Relaxed structures: GdMnRuGe2

Biaxial strain was applied to GdMnRuGe2 in the (001) plane. Positive strain is tensile. The atoms and the rest of the lattice relaxed, so that the only stress is the imposed one.

GdMnRuGe2 (I-4m2), +1% biaxial strain in the (001) plane, spin-polarized, relaxed in PBEsol (VASP):
{"group": "I-4m2", "cell": {"a": 4.047, "c": 10.485}, "sites": [["Gd", "2a", 0, 0, 0], ["Ge", "4e", 0, 0, 0.3792], ["Mn", "2c", 0, 0.5, 0.25], ["Ru", "2d", 0, 0.5, 0.75]]}

GdMnRuGe2 (I-4m2), +2% biaxial strain in the (001) plane, spin-polarized, relaxed in PBEsol (VASP):
{"group": "I-4m2", "cell": {"a": 4.087, "c": 10.39}, "sites": [["Gd", "2a", 0, 0, 0], ["Ge", "4e", 0, 0, 0.3782], ["Mn", "2c", 0, 0.5, 0.25], ["Ru", "2d", 0, 0.5, 0.75]]}

GdMnRuGe2 (I-4m2), +3% biaxial strain in the (001) plane, spin-polarized, relaxed in PBEsol (VASP):
{"group": "I-4m2", "cell": {"a": 4.127, "c": 10.294}, "sites": [["Gd", "2a", 0, 0, 0], ["Ge", "4e", 0, 0, 0.3771], ["Mn", "2c", 0, 0.5, 0.25], ["Ru", "2d", 0, 0.5, 0.75]]}

GdMnRuGe2 (I-4m2), +3% biaxial strain in the (001) plane, other dimensions held, spin-polarized, relaxed in PBEsol (VASP):
{"group": "I-4m2", "cell": {"a": 4.127, "c": 10.581}, "sites": [["Gd", "2a", 0, 0, 0], ["Ge", "4e", 0, 0, 0.3772], ["Mn", "2c", 0, 0.5, 0.25], ["Ru", "2d", 0, 0.5, 0.75]]}
